Relaxed structures from a DFT study of La on Si's site in HfSiO4 (I41/amd)

They can include metastable forms and reference structures, such as a clean host or a free molecule. Learned potentials proposed many of the starting structures, and made any amorphous part.

A periodic cell (Hf42LaO168Si41, atomic moments summing to 0.9 μB), relaxed in r2SCAN:
252
Lattice="-13.1625 0 5.9708 -6.5812 -13.1625 0 3.2906 3.2906 14.927" pbc="T T T"
O -4.479 -8.123 0.288
Si -3.288 -4.936 0.736
O -6.26 -10.144 0.775
O -6.469 -12.8 0.873
O -9.84 -12.706 1.844
O -3.281 -6.143 1.823
O -3.286 -3.714 1.816
La -7.2 -11.307 2.245
Si -6.579 -4.922 2.227
Hf -3.284 -1.664 2.241
O -7.784 -8.418 2.633
O -5.362 -8.209 2.635
O -5.367 -1.632 2.639
O -1.224 -1.506 2.677
O -12.101 -11.517 3.296
O -7.795 -4.929 3.307
O -5.363 -4.924 3.305
O -5.395 -11.534 3.562
Hf -10.164 -11.536 3.741
Si -6.566 -8.247 3.723
Hf -9.869 -4.935 3.727
Hf -3.287 -4.943 3.721
Si -6.579 -1.635 3.727
O -8.183 -11.629 4.139
O -9.837 -7.034 4.126
O -3.296 -7.005 4.136
O -9.853 -2.872 4.127
O -3.272 -2.858 4.136
O -9.955 -9.466 4.156
O -3.43 -0.436 4.154
O -13.168 -9.46 4.803
O -6.568 -9.444 4.836
O -13.158 -7.023 4.801
O -6.617 -7.009 4.774
O -6.576 -2.855 4.8
O -6.586 -0.416 4.809
O 0.055 -0.454 4.884
Si -9.886 -8.242 5.224
Hf -13.164 -4.944 5.225
Hf -6.587 -4.934 5.203
Si -9.855 -1.65 5.2
Si -3.318 -1.648 5.228
Hf -13.247 -11.518 5.26
Hf -6.457 -11.537 5.4
O -17.624 -11.561 5.534
O -11.06 -11.52 5.647
O -11.086 -4.946 5.625
O -8.66 -4.934 5.623
O -4.515 -4.932 5.62
O -2.079 -4.931 5.619
O -15.244 -11.513 5.673
O -8.474 -11.466 6.142
O -8.671 -8.263 6.305
O -15.222 -8.241 6.283
O -11.099 -8.208 6.305
O -4.515 -8.214 6.298
O -11.068 -1.678 6.274
O -4.524 -1.671 6.316
O -8.646 -1.629 6.287
O -2.091 -1.6 6.297
Hf -13.136 -1.608 6.64
Si -16.503 -11.52 6.716
Hf -13.166 -8.222 6.717
Hf -6.591 -8.229 6.711
Si -9.874 -4.931 6.708
Si -3.296 -4.93 6.695
Hf -6.589 -1.65 6.721
Si -9.925 -11.505 6.82
O -13.16 -10.305 7.129
O -13.168 -6.156 7.122
O -6.6 -6.154 7.1
O -13.173 -3.723 7.122
O -6.603 -3.722 7.106
O -6.583 0.436 7.131
O -6.453 -10.272 7.213
O 0.121 0.406 7.222
O -16.53 -10.289 7.773
O -9.873 -6.147 7.787
O -3.294 -6.145 7.771
O -9.873 -3.715 7.786
O -3.293 -3.712 7.773
O -9.932 0.429 7.793
O -10.014 -10.281 7.871
O -3.421 0.427 7.863
Si -13.193 -11.514 8.225
Hf -16.469 -8.23 8.191
Hf -9.89 -8.213 8.22
Hf -3.305 -8.221 8.193
Si -13.166 -4.932 8.197
Si -6.599 -4.94 8.183
Hf -9.89 -1.632 8.2
Hf -3.303 -1.637 8.216
Si 0.024 1.652 8.26
O -14.391 -8.231 8.612
O -11.962 -8.209 8.622
O -7.811 -8.229 8.612
O -5.372 -8.19 8.62
O -5.381 -1.654 8.622
O -11.948 -1.639 8.612
O -7.81 -1.639 8.612
O -1.219 -1.632 8.611
O -5.377 -4.936 9.247
O -14.413 -11.511 9.281
O -11.983 -11.514 9.316
O -14.382 -4.939 9.278
O -11.95 -4.942 9.279
O -7.808 -4.937 9.27
O -1.233 1.655 9.286
O 1.225 1.652 9.342
Hf -16.552 -11.52 9.732
Hf -9.902 -11.506 9.739
Si -13.18 -8.222 9.697
Si -6.594 -8.221 9.689
Hf -9.88 -4.923 9.689
Hf -3.298 -4.917 9.653
Si -13.149 -1.616 9.708
Si -6.599 -1.641 9.697
Si -0.003 -1.64 9.693
O -16.463 -9.438 10.11
O -9.876 -9.427 10.134
O -9.881 -6.996 10.109
O -3.315 -6.992 10.085
O -9.876 -2.862 10.11
O -3.292 -2.838 10.086
O -9.871 -0.434 10.124
O -3.287 -0.416 10.13
O -13.169 -9.433 10.78
O -6.596 -9.434 10.774
O -13.181 -7.003 10.772
O -6.601 -7.004 10.768
O -13.181 -2.866 10.753
O -6.604 -2.86 10.772
O -6.588 -0.43 10.78
O -0.007 -0.425 10.776
Hf -13.17 -11.514 11.179
Si -16.464 -8.223 11.183
Si -9.878 -8.206 11.195
Si -3.33 -8.215 11.151
Hf -13.166 -4.929 11.176
Hf -6.591 -4.924 11.164
Si -9.871 -1.65 11.197
Si -3.289 -1.639 11.19
Hf 0.006 1.646 11.199
O -2.078 -4.866 11.535
O -4.524 -4.847 11.521
O -15.188 -11.517 11.629
O -11.093 -4.928 11.598
O -8.66 -4.93 11.594
O -4.504 1.653 11.614
O -2.07 1.659 11.614
O -17.588 -11.521 11.712
O -4.539 -8.227 12.235
O -15.248 -8.225 12.262
O -11.096 -8.207 12.272
O -8.662 -8.206 12.272
O -11.075 -1.667 12.291
O -8.651 -1.649 12.274
O -4.508 -1.64 12.264
O -2.072 -1.639 12.268
Si -3.307 -4.877 12.591
Hf -13.181 -8.223 12.672
Hf -6.589 -8.215 12.657
Si -9.874 -4.933 12.674
Hf -13.158 -1.648 12.688
Hf -6.582 -1.645 12.679
Hf 0.003 -1.64 12.673
Si -9.778 1.643 12.739
Si -3.285 1.658 12.688
O -13.147 -10.294 13.098
O -6.565 -10.282 13.103
O -13.161 -6.15 13.081
O -6.581 -6.154 13.081
O -13.164 -3.718 13.077
O -6.582 -3.722 13.09
O -6.565 0.424 13.097
O -0.001 0.44 13.099
O -3.344 -6.125 13.579
O -3.293 -3.683 13.706
O -16.395 -10.297 13.798
O -9.87 -10.288 13.763
O -9.875 -6.15 13.753
O -9.861 -3.728 13.765
O -9.81 0.421 13.805
O -3.281 0.442 13.765
Hf -3.229 -8.236 14.076
Hf -9.911 -8.22 14.156
Si -13.162 -4.933 14.157
Si -6.58 -4.941 14.165
Hf -9.867 -1.655 14.184
Hf -3.288 -1.621 14.167
Si -6.562 1.646 14.167
Si 0.007 1.657 14.178
O -14.4 -8.214 14.572
O -11.971 -8.219 14.578
O -7.831 -8.227 14.592
O -5.349 -8.187 14.64
O -11.937 -1.676 14.602
O -7.789 -1.665 14.59
O -5.357 -1.644 14.584
O -1.216 -1.638 14.585
O -14.382 -4.927 15.224
O -11.948 -4.927 15.241
O -5.366 -4.941 15.247
O -7.774 1.641 15.249
O -7.79 -4.963 15.259
O -5.349 1.64 15.25
O 1.218 1.645 15.259
O -1.21 1.675 15.26
Hf -3.254 -4.891 15.532
Si -6.623 -8.229 15.643
Si -13.192 -8.221 15.655
Hf -9.88 -4.934 15.657
Si -6.571 -1.651 15.663
Hf -9.856 1.632 15.676
Hf -3.287 1.65 15.669
O -16.477 -9.443 16.07
O -9.937 -9.439 16.071
O -9.935 -7.008 16.066
O -9.86 -2.882 16.085
O -3.301 -2.84 16.073
O -9.868 -0.455 16.082
O -3.284 -0.411 16.08
O -13.182 -9.445 16.723
O -13.186 -6.999 16.724
O -13.171 -2.855 16.74
O -6.561 -2.874 16.743
O -6.571 -0.442 16.746
O -6.556 -7.04 16.778
Si -10.009 -8.223 17.131
Hf -13.168 -4.926 17.138
Hf -6.571 1.641 17.143
Hf -6.588 -4.919 17.161
Si -9.866 -1.665 17.163
O -8.643 1.583 17.529
O -8.655 -4.957 17.569
O -11.086 -4.944 17.564
O -11.087 1.58 17.553
O -4.501 1.65 17.571
O -15.253 -8.219 18.171
O -11.178 -8.221 18.242
O -11.084 -1.657 18.238
O -8.645 -1.67 18.236
Hf -13.206 -8.228 18.633
Si -9.86 1.59 18.605
Si -9.876 -4.949 18.65
O -13.178 -6.141 19.048
O -13.131 -3.708 19.035
O -6.574 2.847 19.035
O -9.864 2.841 19.595
O -9.856 0.399 19.709
Si -13.137 -4.917 20.119
O -11.948 -1.647 20.552

A periodic cell (Hf42LaO168Si41, charge +2, atomic moments summing to 0.9 μB), relaxed in r2SCAN:
252
Lattice="-13.1625 0 5.9708 -6.5812 -13.1625 0 3.2906 3.2906 14.927" pbc="T T T"
O -4.512 -8.224 0.334
Si -3.286 -4.926 0.744
O -6.789 -10.188 0.832
O -6.663 -12.783 0.914
O -9.838 -12.728 1.827
O -3.301 -6.152 1.821
O -3.285 -3.72 1.833
Si -6.577 -4.909 2.246
Hf -3.283 -1.639 2.241
La -5.956 -11.371 2.36
O -5.382 -8.436 2.644
O -7.796 -8.224 2.638
O -1.208 -1.641 2.645
O -5.358 -1.638 2.657
O -11.95 -11.509 3.309
O -7.793 -4.932 3.324
O -5.36 -4.928 3.321
O -7.777 -11.55 3.543
Hf -9.851 -11.518 3.728
Si -6.601 -8.262 3.737
Hf -9.871 -4.937 3.729
Hf -3.29 -4.926 3.735
Si -6.576 -1.644 3.734
O -9.869 -9.448 4.148
O -9.867 -7.013 4.139
O -3.324 -7.046 4.118
O -9.862 -2.853 4.148
O -3.277 -2.859 4.146
O -3.292 -0.425 4.154
O -6.596 -9.495 4.815
O -13.179 -9.443 4.805
O -13.163 -7.018 4.808
O -6.553 -7.035 4.793
O -6.58 -2.862 4.811
O -6.588 -0.429 4.811
O -0.073 -0.425 4.872
Hf -13.164 -11.518 5.185
Si -9.869 -8.227 5.222
Hf -13.158 -4.953 5.22
Hf -6.582 -4.937 5.215
Si -9.875 -1.637 5.226
Si -3.284 -1.644 5.229
Hf -6.851 -11.526 5.449
O -15.226 -11.527 5.636
O -11.152 -11.512 5.649
O -11.088 -4.943 5.632
O -8.654 -4.941 5.637
O -4.506 -4.936 5.626
O -2.076 -4.941 5.624
O -17.713 -11.487 5.677
O -8.79 -11.519 5.726
O -15.248 -8.252 6.313
O -4.507 -8.259 6.291
O -11.084 -8.225 6.302
O -8.65 -8.226 6.302
O -11.085 -1.649 6.317
O -8.662 -1.612 6.315
O -4.503 -1.649 6.303
O -2.073 -1.647 6.318
Si -16.442 -11.517 6.666
Hf -13.149 -8.225 6.704
Hf -6.584 -8.206 6.731
Si -9.874 -4.945 6.711
Si -3.291 -4.932 6.704
Hf -13.174 -1.676 6.687
Hf -6.566 -1.654 6.709
Si -10.001 -11.514 6.783
O -13.104 -10.295 7.123
O -13.167 -6.165 7.128
O -6.582 -6.151 7.115
O -13.141 -3.728 7.146
O -6.587 -3.721 7.117
O -6.518 0.422 7.125
O -6.717 -10.279 7.221
O -0.038 0.431 7.202
O -16.495 -10.336 7.816
O -9.911 -10.29 7.833
O -9.876 -6.151 7.798
O -3.294 -6.151 7.777
O -9.882 -3.722 7.79
O -3.29 -3.719 7.788
O -3.332 0.424 7.831
O -9.947 0.472 7.822
Si -12.977 -11.518 8.166
Hf -16.438 -8.186 8.199
Hf -9.871 -8.218 8.219
Hf -3.287 -8.201 8.199
Si -13.162 -4.952 8.21
Si -6.588 -4.934 8.199
Hf -9.856 -1.688 8.208
Hf -3.283 -1.647 8.218
Si -0.002 1.655 8.278
O -14.382 -8.255 8.618
O -11.946 -8.226 8.622
O -7.801 -8.191 8.627
O -5.367 -8.231 8.613
O -1.205 -1.655 8.626
O -7.785 -1.633 8.607
O -5.356 -1.647 8.621
O -11.945 -1.471 8.656
O -14.173 -11.519 9.269
O -11.836 -11.514 9.306
O -14.382 -4.956 9.285
O -11.948 -4.951 9.29
O -7.805 -4.929 9.277
O -5.37 -4.936 9.27
O 1.251 1.669 9.289
O -1.198 1.624 9.355
Hf -16.059 -11.53 9.613
Si -13.16 -8.239 9.7
Si -6.582 -8.221 9.702
Hf -9.876 -4.945 9.704
Hf -3.294 -4.918 9.675
Si -13.182 -1.614 9.722
Si -6.571 -1.636 9.697
Si 0.015 -1.644 9.701
Hf -3.229 1.649 9.748
O -16.386 -9.494 10.111
O -9.849 -9.438 10.134
O -9.88 -7.006 10.118
O -3.288 -6.998 10.091
O -9.891 -2.85 10.098
O -3.286 -2.849 10.107
O -9.714 -0.425 10.092
O -3.267 -0.42 10.133
O -18.005 -11.679 10.509
O -13.153 -9.464 10.776
O -6.589 -9.444 10.775
O -13.172 -7.024 10.778
O -6.581 -7.003 10.776
O -13.144 -2.86 10.765
O -6.586 -2.849 10.775
O -6.562 -0.412 10.774
O 0.023 -0.428 10.781
Si -16.45 -8.257 11.182
Si -9.874 -8.218 11.202
Si -3.291 -8.22 11.158
Hf -13.16 -4.942 11.182
Hf -6.588 -4.93 11.179
Si -9.839 -1.635 11.183
Si -3.277 -1.641 11.198
Hf -6.46 1.642 11.232
Hf 0.023 1.644 11.226
O -15.251 -11.541 11.571
O -11.091 -4.935 11.6
O -8.663 -4.928 11.596
O -4.514 -4.884 11.569
O -2.07 -4.889 11.572
O -4.461 1.653 11.637
O -2.043 1.651 11.643
O -17.813 -11.194 11.877
O -4.522 -8.228 12.219
O -11.078 -1.587 12.239
O -15.237 -8.229 12.263
O -11.094 -8.227 12.274
O -8.663 -8.21 12.285
O -8.642 -1.659 12.278
O -4.497 -1.633 12.275
O -2.063 -1.643 12.28
Si -3.294 -4.885 12.634
Hf -13.16 -8.218 12.684
Hf -6.604 -8.221 12.676
Si -9.876 -4.934 12.679
Hf -13.157 -1.67 12.696
Hf -6.568 -1.655 12.687
Hf 0.012 -1.65 12.686
Si -9.775 1.663 12.738
Si -3.247 1.66 12.722
O -13.156 -10.31 13.093
O -6.574 -10.308 13.095
O -13.161 -6.153 13.087
O -6.583 -6.142 13.085
O -13.157 -3.724 13.084
O -6.597 -3.713 13.084
O -6.561 0.436 13.094
O 0.009 0.424 13.104
O -3.273 -6.141 13.647
O -3.292 -3.694 13.747
O -9.852 0.423 13.745
O -16.392 -10.289 13.779
O -9.855 -10.286 13.785
O -9.876 -6.145 13.762
O -9.88 -3.713 13.754
O -3.272 0.44 13.784
Hf -3.359 -8.236 14.067
Hf -9.872 -8.213 14.186
Si -13.161 -4.939 14.169
Si -6.598 -4.927 14.165
Hf -9.858 -1.663 14.177
Hf -3.279 -1.613 14.179
Si -6.563 1.644 14.188
Si 0.002 1.643 14.181
O -5.409 -8.246 14.517
O -14.379 -8.224 14.579
O -11.95 -8.227 14.585
O -7.811 -8.218 14.612
O -11.936 -1.649 14.579
O -7.786 -1.64 14.59
O -5.354 -1.645 14.593
O -1.211 -1.638 14.594
O -14.379 -4.935 15.241
O -5.377 -4.881 15.234
O -11.948 -4.934 15.251
O -7.804 -4.942 15.255
O -7.787 1.636 15.253
O 1.22 1.622 15.253
O -5.351 1.651 15.264
O -1.209 1.655 15.266
Hf -3.319 -4.851 15.602
Si -13.165 -8.227 15.66
Si -6.567 -8.228 15.662
Hf -9.876 -4.938 15.667
Si -6.572 -1.644 15.673
Hf -9.849 1.639 15.694
Hf -3.278 1.664 15.689
O -16.445 -9.445 16.069
O -9.879 -9.435 16.089
O -9.884 -7.003 16.081
O -9.864 -2.866 16.076
O -3.268 -2.838 16.099
O -9.865 -0.438 16.072
O -3.288 -0.41 16.092
O -13.167 -9.442 16.745
O -13.168 -7.011 16.743
O -6.527 -7.011 16.746
O -13.148 -2.86 16.751
O -6.578 -2.859 16.754
O -6.568 -0.427 16.753
Hf -13.158 -4.928 17.148
Si -9.876 -8.218 17.16
Hf -6.586 -4.934 17.159
Si -9.865 -1.652 17.159
Hf -6.563 1.639 17.166
O -11.09 -4.933 17.57
O -8.655 -4.943 17.575
O -11.07 1.607 17.562
O -8.64 1.611 17.56
O -4.502 1.652 17.583
O -15.239 -8.227 18.214
O -11.1 -8.221 18.234
O -11.079 -1.652 18.243
O -8.65 -1.649 18.24
Hf -13.171 -8.222 18.614
Si -9.875 -4.939 18.649
Si -9.856 1.602 18.637
O -13.173 -6.162 19.067
O -13.159 -3.725 19.07
O -6.599 2.878 19.078
O -9.859 0.41 19.738
O -9.866 2.848 19.66
Si -13.168 -4.942 20.144
O -11.938 -1.649 20.569

A periodic cell (Hf42LaO168Si41, charge -1), relaxed in r2SCAN:
252
Lattice="-13.1625 0 5.9708 -6.5812 -13.1625 0 3.2906 3.2906 14.927" pbc="T T T"
O -4.526 -8.241 0.312
Si -3.297 -4.936 0.74
O -6.619 -12.725 0.931
O -9.856 -12.732 1.831
O -3.31 -6.162 1.814
O -3.296 -3.724 1.821
La -5.993 -10.972 2.222
Si -6.587 -4.913 2.228
Hf -3.271 -1.63 2.236
O -5.403 -8.334 2.592
O -7.821 -8.217 2.642
O -1.214 -1.636 2.64
O -5.357 -1.634 2.656
O -11.945 -11.508 3.329
O -7.796 -4.931 3.315
O -5.368 -4.936 3.304
O -7.774 -11.538 3.535
Si -6.603 -8.217 3.71
Hf -9.878 -4.939 3.733
Hf -3.292 -4.933 3.717
Si -6.572 -1.639 3.736
Hf -9.74 -11.526 3.762
O -9.873 -9.442 4.137
O -3.324 -7.029 4.131
O -9.87 -2.855 4.142
O -3.286 -2.873 4.147
O -9.877 -7.007 4.15
O -3.284 -0.444 4.157
O -6.514 -9.471 4.757
O -13.17 -9.434 4.817
O -13.167 -7.009 4.817
O -6.565 -7.013 4.79
O -6.571 -2.865 4.803
O -6.583 -0.429 4.82
O -0.126 -0.532 4.917
Hf -13.136 -11.515 5.21
Si -9.871 -8.233 5.217
Hf -13.164 -4.919 5.243
Hf -6.585 -4.934 5.212
Si -3.292 -1.658 5.23
Si -9.876 -1.643 5.228
Hf -6.575 -11.615 5.298
O -15.231 -11.505 5.646
O -11.087 -4.938 5.636
O -8.655 -4.935 5.632
O -4.511 -4.942 5.619
O -2.077 -4.95 5.622
O -11.1 -11.511 5.663
O -8.664 -11.538 5.744
O -17.696 -11.448 5.699
O -15.256 -8.254 6.309
O -11.083 -8.233 6.306
O -8.646 -8.243 6.289
O -4.501 -8.233 6.325
O -11.086 -1.65 6.308
O -8.653 -1.651 6.298
O -2.098 -1.687 6.336
O -4.517 -1.648 6.3
Si -16.427 -11.538 6.73
Hf -13.161 -8.227 6.71
Hf -6.572 -8.249 6.707
Si -9.872 -4.936 6.713
Si -3.295 -4.94 6.696
Hf -6.586 -1.646 6.716
Hf -13.169 -1.527 6.682
Si -9.904 -11.519 6.755
O -13.162 -10.298 7.141
O -13.171 -6.163 7.129
O -6.594 -6.167 7.109
O -13.162 -3.722 7.124
O -6.589 -3.73 7.11
O -6.576 0.427 7.137
O -6.608 -10.294 7.156
O 0.015 0.402 7.184
O -16.54 -10.336 7.849
O -9.897 -10.297 7.83
O -9.87 -6.159 7.785
O -3.291 -6.152 7.775
O -9.873 -3.725 7.796
O -3.304 -3.724 7.776
O -9.871 0.409 7.803
O -3.324 0.426 7.83
Si -13.144 -11.52 8.215
Hf -16.451 -8.225 8.205
Hf -9.873 -8.229 8.207
Hf -3.282 -8.217 8.226
Si -13.169 -4.931 8.197
Si -6.596 -4.949 8.186
Hf -9.876 -1.649 8.22
Hf -3.296 -1.64 8.206
Si 0.015 1.649 8.225
O -14.39 -8.244 8.623
O -11.953 -8.232 8.621
O -7.801 -8.223 8.613
O -5.363 -8.228 8.624
O -7.788 -1.666 8.601
O -1.215 -1.661 8.627
O -5.366 -1.64 8.619
O -11.931 -1.597 8.663
O -14.34 -11.527 9.313
O -11.927 -11.517 9.298
O -14.387 -4.959 9.278
O -11.952 -4.961 9.28
O -7.806 -4.942 9.274
O -5.376 -4.944 9.253
O -1.204 1.64 9.3
O 1.241 1.666 9.287
Hf -3.293 -4.909 9.646
Hf -9.857 -11.512 9.709
Si -13.168 -8.24 9.699
Si -6.587 -8.224 9.695
Hf -9.883 -4.949 9.692
Si -13.176 -1.649 9.707
Si -6.585 -1.642 9.693
Si 0.008 -1.648 9.696
O -18.29 -12.059 9.807
Hf -16.362 -11.592 9.917
O -16.465 -9.463 10.132
O -9.87 -9.44 10.125
O -9.881 -7.016 10.108
O -3.275 -6.985 10.102
O -9.882 -2.902 10.131
O -3.303 -2.831 10.084
O -3.283 -0.411 10.119
O -9.676 -0.497 10.159
O -13.157 -2.909 10.748
O -13.159 -9.453 10.784
O -6.595 -9.443 10.77
O -13.172 -7.025 10.775
O -6.598 -7.002 10.767
O -6.59 -2.86 10.763
O -6.578 -0.431 10.784
O 0.007 -0.43 10.772
Si -16.464 -8.238 11.2
Si -9.884 -8.222 11.197
Si -3.284 -8.201 11.185
Hf -13.161 -4.952 11.175
Hf -6.589 -4.932 11.168
Si -9.837 -1.699 11.222
Si -3.289 -1.631 11.184
Hf -6.531 1.641 11.203
Hf 0.008 1.642 11.19
O -4.512 -4.859 11.526
O -2.058 -4.801 11.493
O -11.093 -4.956 11.599
O -8.665 -4.953 11.601
O -2.066 1.649 11.607
O -4.486 1.657 11.615
O -15.168 -11.536 11.697
O -17.619 -11.38 11.848
O -4.533 -8.196 12.222
O -15.237 -8.229 12.268
O -11.102 -8.225 12.27
O -8.672 -8.213 12.278
O -8.643 -1.699 12.322
O -11.076 -1.636 12.272
O -4.507 -1.623 12.261
O -2.069 -1.629 12.259
Si -3.268 -4.852 12.562
Hf -13.167 -8.233 12.689
Hf -6.611 -8.233 12.676
Si -9.881 -4.944 12.682
Hf -13.17 -1.676 12.691
Hf 0.005 -1.65 12.681
Hf -6.577 -1.644 12.687
Si -3.27 1.666 12.692
Si -9.787 1.671 12.807
O -6.633 -3.708 13.048
O -13.132 -10.302 13.112
O -6.612 -10.324 13.062
O -13.15 -6.168 13.086
O -6.574 -6.14 13.094
O -13.149 -3.739 13.079
O -6.544 0.425 13.113
O 0 0.416 13.096
O -3.172 -6.099 13.53
O -3.304 -3.653 13.674
O -9.862 -10.284 13.769
O -9.89 -6.156 13.764
O -9.888 -3.728 13.763
O -9.795 0.424 13.838
O -3.279 0.449 13.765
O -16.306 -10.282 13.872
Hf -3.391 -8.217 14.101
Si -6.634 -4.903 14.147
Hf -9.88 -8.217 14.192
Si -13.153 -4.951 14.159
Hf -9.862 -1.655 14.2
Hf -3.289 -1.596 14.17
Si -6.549 1.643 14.191
Si -0.005 1.642 14.166
O -5.465 -8.346 14.482
O -14.374 -8.215 14.593
O -11.948 -8.227 14.597
O -7.838 -8.217 14.617
O -11.935 -1.662 14.594
O -7.787 -1.653 14.607
O -5.36 -1.644 14.589
O -1.222 -1.633 14.586
O -14.378 -4.942 15.214
O -7.837 -4.946 15.238
O -5.433 -4.742 15.211
O 1.206 1.641 15.242
O -11.949 -4.943 15.252
O -7.754 1.635 15.28
O -5.335 1.652 15.268
O -1.217 1.653 15.251
Hf -3.367 -4.852 15.46
O -3.828 -6.775 15.584
Si -13.162 -8.226 15.676
Si -6.581 -8.238 15.664
Hf -9.881 -4.944 15.676
Si -6.57 -1.646 15.68
Hf -9.839 1.64 15.708
Hf -3.274 1.672 15.688
O -16.454 -9.432 16.107
O -9.881 -9.432 16.095
O -9.891 -7.005 16.094
O -9.869 -2.873 16.09
O -3.298 -2.818 16.057
O -9.869 -0.45 16.101
O -3.292 -0.396 16.088
O -13.168 -7.005 16.747
O -6.535 -6.994 16.709
O -13.145 -2.86 16.748
O -13.159 -9.44 16.758
O -6.598 -2.849 16.773
O -6.558 -0.426 16.755
Hf -13.155 -4.929 17.141
Si -9.864 -8.218 17.183
Hf -6.584 -4.94 17.151
Si -9.871 -1.662 17.178
Hf -6.565 1.646 17.17
O -11.088 -4.927 17.579
O -8.656 -4.935 17.58
O -11.086 1.597 17.552
O -8.643 1.602 17.558
O -4.5 1.657 17.589
O -15.227 -8.23 18.225
O -11.098 -8.221 18.25
O -11.091 -1.659 18.25
O -8.654 -1.653 18.252
Si -9.869 1.605 18.628
Hf -13.174 -8.214 18.664
Si -9.871 -4.93 18.659
O -13.167 -6.144 19.044
O -13.17 -3.719 19.072
O -6.596 2.874 19.084
O -9.886 2.855 19.624
O -9.869 0.413 19.722
Si -13.176 -4.945 20.14
O -11.954 -1.656 20.56

A periodic cell (Hf16LaO64Si15, charge +3, net moment 2 μB), relaxed in HSE06:
96
Lattice="6.5812 -6.5812 5.9708 6.5812 6.5812 5.9708 -6.5812 -6.5812 5.9708" pbc="T T T"
O 1.177 -1.565 2.635
O -1.218 -1.718 2.655
Si -0.016 -1.653 3.747
O 1.419 1.127 3.67
Hf 3.496 1.557 3.878
O 3.264 -2.893 4.125
O 3.34 -0.485 4.161
O 0.019 -2.88 4.798
O -0.083 -0.474 4.869
Hf 0.014 -4.926 5.219
Si 3.246 -1.696 5.22
O 4.478 -5.046 5.573
O -2.155 -4.937 5.598
O 2.068 -4.929 5.62
O 4.602 1.629 5.691
O 2.166 1.658 5.77
O -4.738 -4.967 5.976
O 2.049 -1.677 6.313
O 4.46 -1.603 6.273
Hf 6.5 -1.471 6.548
Si -3.282 -4.998 6.737
Si 3.287 -4.97 6.688
Hf -0.013 -1.656 6.749
O 6.116 -3.553 6.753
Si 3.394 1.636 6.784
Hf 6.564 4.825 6.751
O -0.011 -6.117 7.107
O -0.015 -3.707 7.119
O 6.632 0.485 7.098
O 6.634 2.86 7.134
O -3.198 -6.179 7.824
O 3.187 -6.169 7.777
O -3.316 -3.767 7.834
O 3.352 -3.758 7.774
O 3.368 0.42 7.839
O 3.398 2.851 7.837
O 5.762 -5.886 7.954
Hf -3.289 -8.255 8.19
Hf 3.276 -8.237 8.2
Si 0.028 -4.912 8.183
La 7.431 -4.087 8.23
Hf 3.271 -1.663 8.214
Si 6.616 1.647 8.216
O -1.216 -8.159 8.553
O 1.211 -8.131 8.552
O 7.768 -1.668 8.575
O 5.355 -1.587 8.582
O -1.2 -1.58 8.679
O 1.204 -1.584 8.673
O 5.382 -5.283 9.048
O -1.139 -4.891 9.298
O 1.231 -4.894 9.266
O 5.409 1.627 9.288
O 7.816 1.618 9.282
Si 0 -8.12 9.603
Hf 3.229 -4.971 9.66
Si 6.539 -1.621 9.672
Hf 3.351 1.629 9.665
Hf 9.863 1.62 9.666
Si 0.01 -1.547 9.77
O 3.235 -9.481 10.133
O 3.284 -7.047 10.117
O 3.293 -2.873 10.085
O 9.848 -2.906 10.108
O 9.84 -0.47 10.086
O 3.247 -0.424 10.149
O 6.608 -3.035 10.501
O 0.023 -9.346 10.619
O -0.01 -6.925 10.706
O 0.01 -2.806 10.804
O 6.581 -0.483 10.797
O -0.008 -0.369 10.929
Hf -0.078 -11.376 11.025
Si 3.265 -8.264 11.198
Hf 0.088 -4.868 11.178
Si 3.277 -1.669 11.185
Si 9.858 -1.68 11.18
Hf 6.69 -5.02 11.326
O 4.568 -4.943 11.507
O 2.132 -4.937 11.58
O 4.518 -1.701 12.223
O 8.64 -1.707 12.24
O 2.041 -8.276 12.269
O 4.479 -8.273 12.292
O 2.072 -1.658 12.287
O 11.076 -1.65 12.265
Si 3.375 -4.935 12.63
Hf 6.579 -1.605 12.683
O 6.628 -6.136 13.137
O 6.627 -3.701 13.071
O 3.345 -6.15 13.713
O 3.333 -3.739 13.722
Hf 3.348 -8.181 14.174
Si 6.635 -4.891 14.167
O 5.387 -4.894 15.197
O 7.826 -4.899 15.27
